Relaxed structures from a DFT study of interstitial As in C (Fd-3m)

They can include metastable forms and reference structures, such as a clean host or a free molecule. Learned potentials proposed many of the starting structures, and made any amorphous part.

A periodic cell (AsC128, charge +2, net moment 1 μB), relaxed in DD-RSH-CAM:
129
Lattice="7.1195 -7.1195 0 7.1195 0 7.1195 0 -7.1195 7.1195" pbc="T T T"
C 3.137 -2.214 1.291
C 1.316 -0.433 1.284
C 6.686 -5.772 1.35
C 4.906 -3.985 1.352
C 7.574 -8.432 2.248
C 5.796 -6.657 2.244
C 4.017 -4.872 2.245
C 2.248 -3.076 2.257
C 6.684 -7.549 3.132
C 4.91 -5.764 3.129
C 8.474 -5.785 3.121
C 3.127 -3.981 3.133
C 6.691 -3.989 3.127
C 4.91 -2.191 3.122
C 1.299 -2.235 3.168
C 3.015 -0.827 3.695
C 7.548 -10.241 4.027
C 5.792 -8.442 4.018
C 4.018 -6.655 4.013
C 7.57 -6.673 4.026
C 2.235 -4.877 4.019
C 5.798 -4.874 4.014
C 4 -3.096 4.024
C 9.133 -8.591 4.264
C 6.668 -9.337 4.918
C 4.91 -7.546 4.897
C 3.131 -5.764 4.898
C 6.69 -5.762 4.902
C 1.338 -4.006 4.918
C 4.913 -3.982 4.903
C 8.452 -3.975 4.9
C 6.715 -2.231 4.904
C 8.375 -7.559 5.013
C 10.104 -5.645 5.05
C 3.105 -2.299 5.015
C 5.072 -0.577 5.084
C 7.568 -12.007 5.795
C 5.787 -10.229 5.793
C 4.021 -8.438 5.78
C 7.528 -8.446 5.848
C 2.238 -6.655 5.781
C 5.802 -6.655 5.782
C 4.019 -4.871 5.782
C 7.575 -4.875 5.8
C 5.803 -3.101 5.801
C 9.338 -10.269 5.852
C 11.144 -8.49 5.875
C 9.305 -6.655 5.867
C 6.681 -11.115 6.689
C 4.912 -9.33 6.669
C 8.454 -9.342 6.717
C 10.246 -7.552 6.723
C 3.134 -7.544 6.655
C 6.686 -7.547 6.688
C 1.345 -5.77 6.672
C 4.923 -5.753 6.652
C 8.45 -5.76 6.723
C 12.027 -5.774 6.713
C 3.13 -3.999 6.694
C 6.695 -3.984 6.684
C 10.249 -3.965 6.711
C 4.916 -2.234 6.728
C 8.472 -2.212 6.669
C 6.717 -0.434 6.716
C 9.352 -11.981 7.545
C 2.232 -8.441 7.533
C 5.831 -8.438 7.532
C 4.041 -6.638 7.512
C 7.569 -13.778 7.567
C 5.794 -11.997 7.587
C 4.021 -10.217 7.567
C 7.569 -10.227 7.59
C 11.139 -10.223 7.585
C 9.351 -8.445 7.596
C 12.925 -8.442 7.598
C 7.581 -6.654 7.581
C 11.136 -6.659 7.6
C 5.808 -4.87 7.56
C 9.358 -4.866 7.597
C 7.584 -3.092 7.578
C 4.995 -7.531 8.351
C 6.723 -5.756 8.441
C 3.138 -5.714 8.374
C 4.916 -3.968 8.444
C 8.469 -11.111 8.467
C 6.692 -9.327 8.465
C 10.25 -9.331 8.475
C 12.031 -7.551 8.481
C 8.471 -7.546 8.475
C 10.249 -5.762 8.481
C 8.478 -3.97 8.477
C 6.696 -2.207 8.476
C 4.142 -8.426 9.146
C 9.314 -13.707 9.176
C 11.139 -11.96 9.298
C 5.854 -6.65 9.289
C 7.575 -12.004 9.355
C 5.798 -10.215 9.356
C 9.355 -10.219 9.357
C 12.92 -10.214 9.357
C 7.583 -8.44 9.356
C 11.136 -8.44 9.363
C 9.359 -6.657 9.363
C 7.59 -4.868 9.357
C 3.13 -7.545 9.615
C 5.017 -5.667 10.074
C 10.25 -11.103 10.241
C 8.471 -9.33 10.246
C 12.029 -9.328 10.246
C 6.705 -7.545 10.242
C 10.251 -7.547 10.248
C 8.474 -5.764 10.247
C 6.696 -3.984 10.248
C 9.325 -11.972 11.139
C 12.939 -11.98 11.12
C 7.581 -10.222 11.136
C 11.135 -10.217 11.131
C 5.845 -8.471 11.149
C 9.36 -8.439 11.131
C 7.586 -6.659 11.133
As 11.213 -13.742 11.248
C 12.015 -11.109 12.022
C 10.249 -9.328 12.019
C 8.474 -7.551 12.019
C 6.695 -5.783 12.026
C 9.358 -10.216 12.91
C 7.587 -8.441 12.913
C 12.971 -13.799 12.982
C 11.117 -11.96 12.969

A periodic cell (AsC128, charge +1, net moment 2 μB), relaxed in DD-RSH-CAM:
129
Lattice="7.1195 -7.1195 0 7.1195 0 7.1195 0 -7.1195 7.1195" pbc="T T T"
C 6.692 -5.774 1.35
C 3.142 -2.231 1.287
C 1.33 -0.421 1.289
C 4.906 -3.988 1.35
C 7.589 -8.431 2.249
C 5.802 -6.659 2.243
C 4.019 -4.876 2.244
C 2.248 -3.087 2.25
C 6.693 -7.553 3.131
C 4.912 -5.768 3.128
C 8.491 -5.787 3.116
C 3.128 -3.986 3.131
C 6.69 -3.99 3.126
C 4.894 -2.189 3.116
C 1.314 -2.246 3.165
C 10.016 -7.793 3.736
C 7.555 -10.242 4.023
C 5.797 -8.443 4.018
C 4.02 -6.658 4.013
C 7.582 -6.682 4.023
C 2.236 -4.88 4.018
C 5.8 -4.878 4.013
C 3.996 -3.095 4.023
C 9.157 -8.637 4.264
C 6.673 -9.339 4.919
C 4.913 -7.548 4.897
C 3.131 -5.767 4.898
C 6.697 -5.768 4.9
C 1.341 -4.007 4.919
C 4.912 -3.983 4.9
C 8.452 -3.974 4.899
C 6.708 -2.229 4.9
C 8.376 -7.584 5.011
C 3.096 -2.303 5.01
C 10.117 -5.621 5.066
C 5.061 -0.567 5.069
C 7.57 -12.008 5.794
C 5.789 -10.228 5.794
C 4.021 -8.44 5.78
C 2.238 -6.657 5.781
C 5.804 -6.658 5.782
C 4.021 -4.874 5.782
C 7.576 -4.877 5.799
C 5.802 -3.102 5.799
C 9.348 -10.272 5.854
C 11.143 -8.489 5.866
C 7.526 -8.45 5.853
C 9.31 -6.656 5.865
C 6.683 -11.117 6.689
C 4.911 -9.333 6.671
C 8.454 -9.346 6.718
C 6.682 -7.551 6.693
C 10.248 -7.552 6.719
C 3.135 -7.546 6.656
C 1.347 -5.769 6.672
C 4.923 -5.757 6.654
C 8.45 -5.766 6.722
C 12.029 -5.771 6.712
C 3.129 -3.999 6.692
C 6.695 -3.986 6.683
C 10.251 -3.966 6.712
C 4.915 -2.231 6.723
C 8.471 -2.21 6.67
C 6.716 -0.43 6.712
C 9.359 -11.975 7.539
C 2.236 -8.443 7.537
C 5.823 -8.438 7.538
C 4.038 -6.64 7.513
C 7.573 -13.782 7.565
C 5.798 -11.999 7.589
C 4.015 -10.225 7.564
C 7.569 -10.229 7.592
C 11.14 -10.221 7.584
C 9.352 -8.446 7.595
C 12.928 -8.441 7.595
C 7.578 -6.657 7.583
C 11.139 -6.66 7.597
C 5.807 -4.872 7.562
C 9.357 -4.87 7.595
C 7.585 -3.094 7.577
C 4.975 -7.546 8.364
C 6.715 -5.763 8.445
C 3.133 -5.706 8.365
C 4.917 -3.966 8.445
C 8.47 -11.112 8.466
C 6.687 -9.329 8.466
C 10.251 -9.33 8.475
C 12.034 -7.551 8.479
C 8.47 -7.549 8.476
C 10.25 -5.765 8.479
C 8.476 -3.978 8.476
C 6.702 -2.205 8.475
C 4.101 -8.458 9.149
C 9.339 -13.698 9.154
C 11.143 -11.957 9.299
C 5.841 -6.653 9.298
C 7.581 -12.005 9.358
C 5.793 -10.216 9.358
C 9.356 -10.219 9.357
C 12.925 -10.212 9.356
C 7.579 -8.442 9.357
C 11.139 -8.44 9.362
C 9.359 -6.658 9.362
C 7.587 -4.873 9.356
C 3.185 -7.497 9.632
C 5.02 -5.658 10.093
C 10.253 -11.1 10.243
C 8.47 -9.329 10.246
C 12.033 -9.328 10.246
C 6.7 -7.547 10.243
C 10.251 -7.548 10.246
C 8.472 -5.767 10.246
C 6.699 -3.982 10.251
C 9.33 -11.967 11.144
C 12.943 -11.974 11.118
C 7.579 -10.221 11.135
C 11.138 -10.216 11.132
C 5.833 -8.468 11.146
C 9.359 -8.439 11.132
C 7.582 -6.66 11.132
As 11.18 -13.739 11.233
C 12.019 -11.107 12.026
C 10.249 -9.328 12.019
C 8.472 -7.55 12.019
C 6.694 -5.781 12.026
C 9.357 -10.215 12.911
C 7.584 -8.442 12.912
C 12.966 -13.8 12.975
C 11.117 -11.951 12.975

A periodic cell (AsC128, net moment 1 μB), relaxed in DD-RSH-CAM:
129
Lattice="7.1195 -7.1195 0 7.1195 0 7.1195 0 -7.1195 7.1195" pbc="T T T"
C 0.482 -0.42 0.351
C 4.845 -3.95 1.332
C 3.152 -2.28 1.333
C 1.38 -0.784 1.367
C 6.412 -5.503 1.54
C 5.75 -6.656 2.241
C 3.987 -4.889 2.228
C 2.226 -3.142 2.231
C 7.566 -8.569 2.283
C 6.687 -7.566 3.099
C 4.868 -5.786 3.135
C 8.428 -5.773 3.123
C 3.11 -4.011 3.117
C 1.33 -2.271 3.145
C 4.884 -2.206 3.117
C 3.111 -0.451 3.108
C 6.654 -3.932 3.171
C 7.56 -10.231 4.001
C 9.336 -8.455 3.999
C 5.779 -8.448 3.996
C 3.996 -6.667 4.008
C 7.555 -6.674 4
C 2.22 -4.889 3.998
C 5.771 -4.885 4.016
C 3.998 -3.109 4.003
C 6.671 -9.332 4.887
C 4.888 -7.562 4.892
C 8.452 -7.559 4.888
C 3.127 -5.784 4.881
C 6.667 -5.787 4.893
C 10.235 -5.79 4.891
C 4.89 -4.008 4.894
C 8.451 -4.021 4.887
C 1.33 -3.949 4.851
C 6.671 -2.27 4.86
C 3.115 -2.205 4.886
C 4.899 -0.443 4.902
C 7.581 -11.916 5.71
C 5.773 -10.211 5.779
C 9.351 -10.194 5.769
C 11.12 -8.454 5.786
C 3.992 -8.449 5.785
C 7.558 -8.441 5.778
C 2.228 -6.654 5.774
C 5.776 -6.674 5.781
C 9.341 -6.675 5.781
C 4.012 -4.883 5.779
C 7.558 -4.907 5.78
C 5.774 -3.136 5.779
C 1.545 -5.489 6.447
C 6.585 -0.701 6.599
C 6.664 -11.074 6.669
C 4.885 -9.333 6.674
C 8.456 -9.316 6.668
C 3.1 -7.572 6.692
C 6.669 -7.558 6.672
C 10.235 -7.558 6.672
C 4.891 -5.787 6.671
C 8.452 -5.791 6.672
C 12.02 -5.784 6.693
C 6.668 -4.026 6.671
C 10.238 -4.023 6.672
C 3.176 -3.927 6.66
C 4.863 -2.262 6.677
C 8.469 -2.303 6.651
C 9.456 -11.875 7.508
C 5.695 -11.917 7.585
C 3.997 -10.236 7.566
C 7.558 -10.189 7.563
C 11.132 -10.219 7.561
C 2.291 -8.587 7.574
C 12.833 -8.547 7.55
C 5.775 -8.441 7.563
C 9.344 -8.439 7.565
C 3.999 -6.675 7.561
C 7.559 -6.674 7.564
C 11.122 -6.675 7.567
C 5.777 -4.906 7.564
C 9.341 -4.908 7.564
C 7.557 -3.156 7.562
As 7.767 -13.14 7.791
C 12.016 -7.568 8.44
C 3.125 -5.769 8.431
C 8.464 -11.038 8.461
C 6.665 -9.317 8.459
C 10.241 -9.325 8.455
C 4.888 -7.559 8.455
C 8.452 -7.557 8.457
C 6.669 -5.79 8.457
C 10.23 -5.788 8.456
C 4.888 -4.016 8.455
C 8.452 -4.028 8.457
C 6.649 -2.291 8.469
C 9.313 -13.811 9.31
C 11.118 -12.018 9.344
C 3.999 -8.458 9.34
C 7.559 -8.44 9.35
C 11.125 -8.446 9.346
C 5.777 -6.675 9.348
C 9.34 -6.674 9.348
C 7.559 -4.908 9.348
C 12.889 -10.268 9.351
C 5.764 -10.197 9.354
C 9.349 -10.198 9.355
C 7.503 -11.885 9.453
C 10.23 -11.122 10.233
C 8.45 -9.327 10.244
C 12.012 -9.349 10.232
C 6.67 -7.559 10.24
C 10.231 -7.561 10.24
C 4.891 -5.788 10.239
C 8.451 -5.789 10.238
C 6.67 -4.02 10.242
C 11.12 -13.801 11.123
C 9.338 -12.021 11.12
C 12.902 -12.024 11.136
C 7.555 -10.225 11.132
C 11.119 -10.235 11.125
C 5.781 -8.456 11.125
C 9.337 -8.446 11.135
C 7.561 -6.676 11.133
C 12.014 -11.125 12.017
C 10.228 -9.35 12.016
C 8.431 -7.569 12.028
C 6.692 -5.786 12.03
C 7.535 -8.558 12.838
C 12.927 -13.819 12.935
C 11.128 -12.026 12.905
C 9.346 -10.275 12.891

A periodic cell (AsC128, charge -3), relaxed in DD-RSH-CAM:
129
Lattice="7.1195 -7.1195 0 7.1195 0 7.1195 0 -7.1195 7.1195" pbc="T T T"
C 4.901 -4.006 1.313
C 3.093 -2.275 1.286
C 1.317 -0.452 1.328
C 6.707 -5.774 1.357
C 7.541 -8.473 2.224
C 5.799 -6.669 2.225
C 4.014 -4.895 2.206
C 2.193 -3.14 2.219
C 2.932 -0.668 2.907
C 6.68 -7.561 3.119
C 4.904 -5.782 3.106
C 8.477 -5.792 3.125
C 3.112 -4.022 3.1
C 6.686 -4.007 3.108
C 1.285 -2.268 3.121
C 4.894 -2.297 3.052
C 7.548 -10.243 4.024
C 9.279 -8.516 3.961
C 5.79 -8.44 4.012
C 4.013 -6.665 4
C 7.578 -6.665 4.006
C 2.233 -4.892 4.006
C 5.791 -4.895 3.999
C 3.998 -3.145 3.982
C 4.655 -0.727 4.564
C 6.688 -9.312 4.918
C 4.899 -7.552 4.896
C 8.49 -7.532 4.878
C 3.123 -5.782 4.894
C 6.682 -5.777 4.894
C 1.376 -3.983 4.918
C 4.896 -4.011 4.886
C 8.429 -3.967 4.894
C 3.086 -2.261 4.878
C 6.665 -2.223 4.881
C 10.164 -5.49 5.074
C 11.088 -8.49 5.721
C 9.358 -10.23 5.782
C 4.001 -8.433 5.79
C 7.594 -8.422 5.784
C 2.236 -6.664 5.793
C 5.791 -6.665 5.784
C 9.374 -6.601 5.801
C 4.012 -4.894 5.784
C 7.555 -4.878 5.787
C 5.778 -3.114 5.776
C 7.701 -11.954 5.86
C 5.794 -10.144 5.862
C 10.276 -7.53 6.633
C 6.716 -11.08 6.715
C 4.897 -9.302 6.705
C 8.481 -9.323 6.676
C 3.112 -7.561 6.67
C 6.689 -7.552 6.674
C 1.397 -5.766 6.717
C 4.895 -5.787 6.675
C 8.452 -5.765 6.69
C 3.13 -4.002 6.682
C 6.66 -4.004 6.679
C 10.142 -3.853 6.735
C 4.894 -2.22 6.65
C 8.406 -2.192 6.665
C 6.774 -0.469 6.715
C 12.245 -5.86 6.753
C 11.198 -6.665 7.522
C 7.604 -13.815 7.597
C 5.821 -11.993 7.594
C 9.371 -12.016 7.584
C 3.98 -10.21 7.566
C 7.593 -10.206 7.587
C 11.134 -10.236 7.569
C 2.2 -8.459 7.551
C 5.787 -8.451 7.554
C 12.913 -8.462 7.558
C 9.371 -8.43 7.552
C 4.002 -6.686 7.552
C 7.566 -6.659 7.57
C 5.777 -4.904 7.576
C 9.319 -4.86 7.585
C 7.537 -3.114 7.574
C 4.895 -7.611 8.404
C 8.47 -7.552 8.448
C 12.029 -7.565 8.449
C 3.097 -5.8 8.448
C 10.264 -5.767 8.416
C 8.483 -11.115 8.472
C 6.688 -9.334 8.458
C 10.252 -9.333 8.452
C 6.658 -5.806 8.464
C 4.885 -4.038 8.483
C 8.41 -4.019 8.482
C 6.648 -2.248 8.469
C 3.942 -8.56 9.245
C 9.293 -13.843 9.304
C 5.785 -10.263 9.312
C 11.138 -8.443 9.34
C 5.766 -6.739 9.286
C 9.363 -6.658 9.326
C 11.094 -12.082 9.356
C 7.593 -12.016 9.361
C 12.879 -10.263 9.384
C 9.37 -10.226 9.357
C 7.577 -8.441 9.351
C 7.52 -4.913 9.384
C 4.669 -6.128 10.028
C 8.465 -9.333 10.239
C 12.012 -9.327 10.241
C 6.666 -7.566 10.237
C 10.244 -7.55 10.225
C 8.46 -5.785 10.239
C 10.258 -11.132 10.258
C 6.632 -4.031 10.319
C 3.889 -7.14 10.684
C 9.34 -11.983 11.134
C 7.555 -10.222 11.126
C 11.139 -10.192 11.145
C 5.775 -8.539 11.061
C 9.347 -8.43 11.126
C 7.582 -6.645 11.153
C 13.057 -11.818 11.495
As 11.892 -13.213 11.895
C 10.218 -9.307 12.022
C 8.458 -7.551 12.018
C 11.999 -10.945 12.155
C 6.882 -5.699 12.179
C 10.878 -11.621 12.915
C 9.275 -10.154 12.932
C 7.559 -8.45 12.904
C 13.266 -13.666 13.129

A periodic cell (AsC128, charge -1), relaxed in DD-RSH-CAM:
129
Lattice="7.1195 -7.1195 0 7.1195 0 7.1195 0 -7.1195 7.1195" pbc="T T T"
C 0.492 -0.417 0.353
C 4.85 -3.951 1.329
C 3.153 -2.282 1.336
C 1.367 -0.833 1.369
C 6.414 -5.508 1.524
C 5.754 -6.65 2.234
C 3.99 -4.888 2.227
C 2.228 -3.144 2.233
C 7.564 -8.588 2.282
C 6.688 -7.565 3.094
C 4.87 -5.787 3.133
C 8.428 -5.761 3.13
C 3.111 -4.013 3.116
C 1.331 -2.273 3.148
C 4.885 -2.207 3.116
C 3.128 -0.458 3.126
C 6.648 -3.928 3.173
C 7.563 -10.23 4
C 9.344 -8.453 3.998
C 5.78 -8.445 3.994
C 3.995 -6.665 4.007
C 7.559 -6.671 3.998
C 2.22 -4.887 3.997
C 5.77 -4.883 4.016
C 3.998 -3.109 4.003
C 1.324 -3.946 4.848
C 6.671 -9.33 4.886
C 4.886 -7.561 4.892
C 8.454 -7.558 4.886
C 3.123 -5.784 4.88
C 6.666 -5.788 4.891
C 10.239 -5.791 4.892
C 4.889 -4.009 4.894
C 8.454 -4.022 4.887
C 6.673 -2.269 4.861
C 3.113 -2.204 4.887
C 4.906 -0.44 4.909
C 7.58 -11.913 5.704
C 5.773 -10.208 5.779
C 9.351 -10.192 5.766
C 11.124 -8.453 5.786
C 3.987 -8.446 5.787
C 7.559 -8.439 5.777
C 5.774 -6.672 5.78
C 9.343 -6.676 5.78
C 2.217 -6.647 5.773
C 4.01 -4.882 5.777
C 7.558 -4.908 5.779
C 5.774 -3.136 5.779
C 1.517 -5.489 6.429
C 8.469 -2.31 6.648
C 6.598 -0.69 6.604
C 6.664 -11.073 6.666
C 4.883 -9.331 6.675
C 8.456 -9.316 6.667
C 3.089 -7.57 6.696
C 6.668 -7.558 6.671
C 10.238 -7.558 6.673
C 4.887 -5.788 6.671
C 8.453 -5.792 6.671
C 12.025 -5.784 6.694
C 6.667 -4.029 6.671
C 10.24 -4.024 6.672
C 3.175 -3.925 6.654
C 4.867 -2.259 6.678
C 9.454 -11.872 7.497
C 5.7 -11.921 7.585
C 3.999 -10.236 7.568
C 7.558 -10.19 7.564
C 11.133 -10.219 7.559
C 2.283 -8.603 7.578
C 12.839 -8.542 7.551
C 5.772 -8.44 7.565
C 9.345 -8.439 7.564
C 3.993 -6.674 7.566
C 7.558 -6.675 7.564
C 11.126 -6.674 7.566
C 5.774 -4.907 7.564
C 9.343 -4.909 7.564
C 7.556 -3.16 7.561
As 7.84 -13.147 7.854
C 12.019 -7.566 8.439
C 3.128 -5.761 8.43
C 8.463 -11.039 8.465
C 6.665 -9.318 8.459
C 10.241 -9.326 8.455
C 4.883 -7.559 8.457
C 8.453 -7.558 8.456
C 6.668 -5.791 8.457
C 10.233 -5.788 8.456
C 4.885 -4.018 8.457
C 8.453 -4.029 8.457
C 6.646 -2.297 8.471
C 9.242 -13.769 9.247
C 11.12 -12.021 9.345
C 12.886 -10.27 9.349
C 3.997 -8.457 9.348
C 7.558 -8.44 9.35
C 11.127 -8.445 9.344
C 5.775 -6.676 9.348
C 9.341 -6.674 9.348
C 7.558 -4.908 9.348
C 5.763 -10.197 9.356
C 9.348 -10.197 9.355
C 7.494 -11.882 9.455
C 10.23 -11.122 10.234
C 8.45 -9.327 10.245
C 12.012 -9.348 10.232
C 6.669 -7.559 10.241
C 10.232 -7.56 10.239
C 4.89 -5.789 10.241
C 8.451 -5.788 10.238
C 6.669 -4.02 10.242
C 11.124 -13.807 11.128
C 9.339 -12.022 11.125
C 12.901 -12.025 11.136
C 7.553 -10.226 11.133
C 11.119 -10.234 11.125
C 5.782 -8.457 11.127
C 9.335 -8.445 11.136
C 7.559 -6.675 11.132
C 12.014 -11.125 12.018
C 10.227 -9.349 12.017
C 8.43 -7.568 12.027
C 6.691 -5.782 12.028
C 7.536 -8.556 12.84
C 12.936 -13.817 12.941
C 11.131 -12.028 12.906
C 9.345 -10.277 12.891

A periodic cell (AsC128, charge +3), relaxed in DD-RSH-CAM:
129
Lattice="7.1195 -7.1195 0 7.1195 0 7.1195 0 -7.1195 7.1195" pbc="T T T"
C 3.12 -2.235 1.287
C 1.325 -0.448 1.288
C 6.69 -5.772 1.354
C 4.908 -3.989 1.354
C 5.799 -6.659 2.245
C 4.02 -4.877 2.245
C 7.578 -8.437 2.253
C 2.243 -3.094 2.255
C 6.687 -7.551 3.133
C 4.912 -5.767 3.13
C 8.475 -5.773 3.13
C 3.13 -3.989 3.133
C 6.693 -3.989 3.129
C 4.914 -2.204 3.127
C 1.294 -2.26 3.16
C 10.003 -7.81 3.677
C 7.542 -10.253 4.028
C 5.793 -8.442 4.018
C 4.02 -6.658 4.013
C 7.573 -6.672 4.026
C 2.236 -4.882 4.018
C 5.801 -4.877 4.013
C 4.009 -3.102 4.021
C 9.146 -8.62 4.235
C 6.668 -9.34 4.916
C 4.912 -7.547 4.898
C 3.133 -5.767 4.898
C 6.691 -5.763 4.904
C 1.339 -4.008 4.914
C 4.919 -3.987 4.903
C 8.45 -3.969 4.905
C 6.715 -2.232 4.906
C 8.377 -7.549 5.015
C 3.142 -2.292 5.006
C 10.091 -5.619 5.073
C 5.066 -0.592 5.079
C 7.568 -12.007 5.796
C 9.339 -10.258 5.838
C 5.789 -10.23 5.795
C 7.531 -8.453 5.845
C 4.021 -8.439 5.781
C 2.239 -6.656 5.781
C 5.804 -6.657 5.782
C 4.022 -4.873 5.781
C 7.574 -4.875 5.8
C 5.806 -3.105 5.801
C 11.149 -8.492 5.874
C 9.305 -6.651 5.873
C 6.683 -11.116 6.689
C 4.911 -9.331 6.671
C 8.457 -9.339 6.713
C 10.248 -7.552 6.723
C 3.136 -7.544 6.656
C 6.686 -7.545 6.688
C 1.349 -5.769 6.671
C 4.925 -5.754 6.652
C 8.446 -5.758 6.728
C 12.025 -5.773 6.716
C 3.138 -3.991 6.686
C 6.697 -3.985 6.686
C 10.244 -3.962 6.718
C 4.924 -2.236 6.729
C 8.469 -2.214 6.67
C 6.719 -0.441 6.718
C 9.351 -11.971 7.537
C 2.234 -8.447 7.532
C 5.828 -8.443 7.535
C 4.041 -6.638 7.514
C 7.576 -13.772 7.57
C 5.798 -11.999 7.587
C 4.024 -10.222 7.569
C 7.571 -10.227 7.586
C 11.141 -10.219 7.584
C 9.352 -8.445 7.596
C 12.928 -8.443 7.601
C 7.579 -6.657 7.583
C 11.137 -6.66 7.601
C 5.808 -4.871 7.56
C 9.357 -4.87 7.6
C 7.584 -3.096 7.579
C 4.989 -7.533 8.358
C 6.719 -5.759 8.441
C 3.149 -5.697 8.364
C 4.921 -3.963 8.441
C 8.47 -11.108 8.465
C 6.693 -9.329 8.465
C 10.252 -9.329 8.475
C 12.033 -7.551 8.482
C 8.471 -7.547 8.476
C 10.249 -5.766 8.483
C 8.473 -3.98 8.477
C 6.699 -2.209 8.476
C 9.343 -13.674 9.181
C 4.137 -8.454 9.166
C 11.141 -11.95 9.294
C 5.851 -6.656 9.29
C 7.578 -12 9.354
C 5.802 -10.221 9.354
C 9.355 -10.216 9.355
C 12.92 -10.212 9.357
C 7.583 -8.442 9.356
C 11.138 -8.439 9.363
C 9.359 -6.659 9.363
C 7.587 -4.876 9.357
C 3.115 -7.581 9.572
C 5.01 -5.671 10.06
C 10.251 -11.098 10.242
C 8.472 -9.328 10.247
C 12.029 -9.327 10.247
C 6.704 -7.547 10.243
C 10.252 -7.548 10.248
C 8.473 -5.768 10.247
C 6.69 -3.99 10.244
C 9.323 -11.959 11.144
C 12.934 -11.984 11.122
C 7.581 -10.219 11.136
C 11.135 -10.214 11.132
C 5.844 -8.476 11.145
C 9.36 -8.438 11.132
C 7.585 -6.661 11.133
As 11.214 -13.706 11.274
C 12.013 -11.106 12.025
C 10.249 -9.326 12.019
C 8.475 -7.551 12.02
C 6.695 -5.785 12.024
C 9.358 -10.212 12.912
C 7.589 -8.442 12.913
C 12.969 -13.797 12.981
C 11.117 -11.947 12.982

A periodic cell (AsC128, charge -2, net moment 1 μB), relaxed in DD-RSH-CAM:
129
Lattice="7.1195 -7.1195 0 7.1195 0 7.1195 0 -7.1195 7.1195" pbc="T T T"
C 0.392 -0.32 0.385
C 4.838 -3.95 1.347
C 3.138 -2.256 1.342
C 1.336 -0.718 1.342
C 6.396 -5.503 1.621
C 3.985 -4.89 2.236
C 2.226 -3.132 2.232
C 7.575 -8.551 2.277
C 5.749 -6.664 2.257
C 6.685 -7.574 3.107
C 4.863 -5.795 3.146
C 8.384 -5.743 3.106
C 3.113 -4.01 3.115
C 1.339 -2.256 3.141
C 4.891 -2.211 3.118
C 6.619 -3.918 3.206
C 3.186 -0.505 3.185
C 7.571 -10.228 3.994
C 5.783 -8.458 4
C 9.369 -8.451 4
C 4.001 -6.675 4.004
C 7.56 -6.679 3.995
C 2.231 -4.889 3.989
C 5.759 -4.883 4.035
C 4.002 -3.11 4.006
C 1.343 -3.948 4.84
C 6.675 -9.342 4.89
C 4.891 -7.571 4.894
C 8.461 -7.563 4.883
C 3.144 -5.794 4.865
C 6.667 -5.793 4.896
C 10.24 -5.801 4.889
C 4.896 -4.011 4.897
C 8.453 -4.025 4.889
C 6.679 -2.263 4.874
C 3.115 -2.21 4.893
C 4.917 -0.434 4.92
C 7.621 -11.927 5.7
C 5.777 -10.226 5.783
C 9.366 -10.197 5.761
C 3.995 -8.459 5.788
C 11.128 -8.456 5.79
C 7.566 -8.448 5.778
C 2.254 -6.663 5.754
C 5.78 -6.681 5.785
C 9.345 -6.681 5.78
C 4.034 -4.882 5.761
C 7.56 -4.912 5.784
C 5.779 -3.136 5.784
C 1.627 -5.501 6.397
C 3.208 -3.919 6.623
C 6.588 -0.683 6.595
C 6.679 -11.1 6.682
C 4.888 -9.342 6.679
C 8.46 -9.331 6.668
C 3.104 -7.575 6.688
C 6.672 -7.568 6.674
C 10.239 -7.565 6.676
C 4.895 -5.794 6.67
C 8.455 -5.797 6.674
C 12.03 -5.789 6.709
C 6.672 -4.028 6.675
C 10.24 -4.023 6.678
C 4.871 -2.263 6.682
C 8.467 -2.289 6.66
C 9.534 -11.878 7.415
C 12.842 -8.544 7.545
C 5.696 -11.927 7.622
C 3.989 -10.229 7.577
C 7.555 -10.204 7.566
C 11.142 -10.223 7.555
C 2.271 -8.553 7.581
C 9.346 -8.451 7.564
C 5.773 -8.448 7.571
C 3.992 -6.683 7.566
C 7.561 -6.682 7.566
C 11.127 -6.681 7.571
C 5.779 -4.912 7.566
C 9.343 -4.911 7.567
C 7.56 -3.154 7.566
As 7.772 -13.007 7.771
C 8.423 -11.077 8.45
C 12.02 -7.574 8.444
C 3.109 -5.747 8.388
C 6.663 -9.329 8.463
C 10.237 -9.345 8.452
C 4.882 -7.565 8.464
C 8.454 -7.568 8.457
C 6.671 -5.797 8.459
C 10.233 -5.792 8.46
C 4.886 -4.025 8.457
C 8.455 -4.026 8.459
C 6.656 -2.287 8.47
C 9.015 -13.569 9.021
C 11.106 -12.035 9.341
C 12.892 -10.272 9.35
C 9.338 -10.229 9.347
C 11.125 -8.459 9.343
C 9.342 -6.682 9.347
C 7.562 -4.91 9.348
C 5.755 -10.198 9.372
C 3.998 -8.453 9.373
C 7.559 -8.451 9.351
C 5.776 -6.681 9.35
C 7.421 -11.869 9.523
C 10.225 -11.137 10.228
C 12.013 -9.359 10.234
C 8.449 -9.344 10.242
C 6.673 -7.564 10.243
C 10.234 -7.572 10.237
C 4.887 -5.8 10.243
C 8.457 -5.792 10.236
C 6.674 -4.022 10.243
C 11.129 -13.829 11.133
C 9.335 -12.035 11.111
C 12.907 -12.032 11.137
C 7.549 -10.224 11.147
C 11.118 -10.249 11.124
C 5.785 -8.457 11.134
C 9.338 -8.459 11.132
C 7.567 -6.681 11.132
C 12.017 -11.134 12.021
C 10.231 -9.359 12.016
C 8.441 -7.574 12.024
C 6.707 -5.788 12.033
C 7.539 -8.546 12.848
C 12.939 -13.822 12.945
C 11.131 -12.032 12.911
C 9.344 -10.273 12.898
